Relaxed structures: MgRhCuZn

In MgRhCuZn, every Zn atom was replaced by Ga or In. Each began in the structure of MgRhCuZn, and the atoms and the lattice relaxed within its symmetry.

MgRhCuZn (Pmmm), relaxed in optB86b-vdW (VASP):
{"group": "Pmmm", "cell": {"a": 3.58, "b": 3.92, "c": 3.947}, "sites": [["Cu", "1f", 0.5, 0.5, 0], ["Mg", "1a", 0, 0, 0], ["Rh", "1d", 0.5, 0, 0.5], ["Zn", "1g", 0, 0.5, 0.5]]}

MgRhCuZn (Pmmm), relaxed in r2SCAN+SOC (our DFT code):
{"group": "Pmmm", "cell": {"a": 3.542, "b": 3.926, "c": 3.937}, "sites": [["Cu", "1f", 0.5, 0.5, 0], ["Mg", "1a", 0, 0, 0], ["Rh", "1d", 0.5, 0, 0.5], ["Zn", "1g", 0, 0.5, 0.5]]}

MgRhCuZn (Pmmm), relaxed in mBEEF (VASP):
{"group": "Pmmm", "cell": {"a": 3.559, "b": 3.905, "c": 3.93}, "sites": [["Cu", "1f", 0.5, 0.5, 0], ["Mg", "1a", 0, 0, 0], ["Rh", "1d", 0.5, 0, 0.5], ["Zn", "1g", 0, 0.5, 0.5]]}

MgRhCuZn (Pmmm), relaxed in HISS (our DFT code):
{"group": "Pmmm", "cell": {"a": 3.468, "b": 3.986, "c": 3.996}, "sites": [["Cu", "1d", 0.5, 0, 0.5], ["Mg", "1a", 0, 0, 0], ["Rh", "1f", 0.5, 0.5, 0], ["Zn", "1g", 0, 0.5, 0.5]]}

MgRhCuZn (Pmmm), relaxed in HSE06 (our DFT code):
{"group": "Pmmm", "cell": {"a": 3.535, "b": 3.965, "c": 3.976}, "sites": [["Cu", "1f", 0.5, 0.5, 0], ["Mg", "1a", 0, 0, 0], ["Rh", "1d", 0.5, 0, 0.5], ["Zn", "1g", 0, 0.5, 0.5]]}

MgRhCuGa (Pmmm), relaxed in PBEsol (our DFT code):
{"group": "Pmmm", "cell": {"a": 3.34, "b": 4.023, "c": 4.101}, "sites": [["Cu", "1f", 0.5, 0.5, 0], ["Ga", "1g", 0, 0.5, 0.5], ["Mg", "1a", 0, 0, 0], ["Rh", "1d", 0.5, 0, 0.5]]}

MgRhCuGa (Pmmm), relaxed in optB86b-vdW (VASP):
{"group": "Pmmm", "cell": {"a": 3.359, "b": 4.05, "c": 4.129}, "sites": [["Cu", "1f", 0.5, 0.5, 0], ["Ga", "1g", 0, 0.5, 0.5], ["Mg", "1a", 0, 0, 0], ["Rh", "1d", 0.5, 0, 0.5]]}

MgRhCuGa (Pmmm), relaxed in r2SCAN+SOC (our DFT code):
{"group": "Pmmm", "cell": {"a": 3.216, "b": 4.129, "c": 4.187}, "sites": [["Cu", "1f", 0.5, 0.5, 0], ["Ga", "1g", 0, 0.5, 0.5], ["Mg", "1a", 0, 0, 0], ["Rh", "1d", 0.5, 0, 0.5]]}

MgRhCuGa (Pmmm), relaxed in mBEEF (VASP):
{"group": "Pmmm", "cell": {"a": 3.14, "b": 4.15, "c": 4.218}, "sites": [["Cu", "1f", 0.5, 0.5, 0], ["Ga", "1g", 0, 0.5, 0.5], ["Mg", "1a", 0, 0, 0], ["Rh", "1d", 0.5, 0, 0.5]]}

MgRhCuGa (Pmmm), relaxed in HISS (our DFT code) (doubtful: it relaxed to a cell whose proportions differ from the given one's by over 8%):
{"group": "Pmmm", "cell": {"a": 3.037, "b": 4.243, "c": 4.312}, "sites": [["Cu", "1f", 0.5, 0.5, 0], ["Ga", "1g", 0, 0.5, 0.5], ["Mg", "1a", 0, 0, 0], ["Rh", "1d", 0.5, 0, 0.5]]}

MgRhCuGa (Pmmm), relaxed in HSE06 (our DFT code) (doubtful: it relaxed to a cell whose proportions differ from the given one's by over 8%):
{"group": "Pmmm", "cell": {"a": 3.048, "b": 4.254, "c": 4.33}, "sites": [["Cu", "1f", 0.5, 0.5, 0], ["Ga", "1g", 0, 0.5, 0.5], ["Mg", "1a", 0, 0, 0], ["Rh", "1d", 0.5, 0, 0.5]]}

MgRhCuIn (Pmmm), relaxed in PBEsol (our DFT code):
{"group": "Pmmm", "cell": {"a": 3.3, "b": 4.308, "c": 4.349}, "sites": [["Cu", "1d", 0.5, 0, 0.5], ["In", "1g", 0, 0.5, 0.5], ["Mg", "1a", 0, 0, 0], ["Rh", "1f", 0.5, 0.5, 0]]}

MgRhCuIn (Pmmm), relaxed in optB86b-vdW (VASP):
{"group": "Pmmm", "cell": {"a": 3.319, "b": 4.339, "c": 4.383}, "sites": [["Cu", "1d", 0.5, 0, 0.5], ["In", "1g", 0, 0.5, 0.5], ["Mg", "1a", 0, 0, 0], ["Rh", "1f", 0.5, 0.5, 0]]}

MgRhCuIn (Pmmm), relaxed in r2SCAN+SOC (our DFT code):
{"group": "Pmmm", "cell": {"a": 3.303, "b": 4.328, "c": 4.38}, "sites": [["Cu", "1d", 0.5, 0, 0.5], ["In", "1g", 0, 0.5, 0.5], ["Mg", "1a", 0, 0, 0], ["Rh", "1f", 0.5, 0.5, 0]]}

MgRhCuIn (Pmmm), relaxed in mBEEF (VASP):
{"group": "Pmmm", "cell": {"a": 3.408, "b": 4.246, "c": 4.275}, "sites": [["Cu", "1d", 0.5, 0, 0.5], ["In", "1g", 0, 0.5, 0.5], ["Mg", "1a", 0, 0, 0], ["Rh", "1f", 0.5, 0.5, 0]]}

MgRhCuIn (Pmmm), relaxed in HISS (our DFT code):
{"group": "Pmmm", "cell": {"a": 3.16, "b": 4.426, "c": 4.477}, "sites": [["Cu", "1d", 0.5, 0, 0.5], ["In", "1g", 0, 0.5, 0.5], ["Mg", "1a", 0, 0, 0], ["Rh", "1f", 0.5, 0.5, 0]]}

MgRhCuIn (Pmmm), relaxed in HSE06 (our DFT code):
{"group": "Pmmm", "cell": {"a": 3.18, "b": 4.44, "c": 4.476}, "sites": [["Cu", "1d", 0.5, 0, 0.5], ["In", "1g", 0, 0.5, 0.5], ["Mg", "1a", 0, 0, 0], ["Rh", "1f", 0.5, 0.5, 0]]}
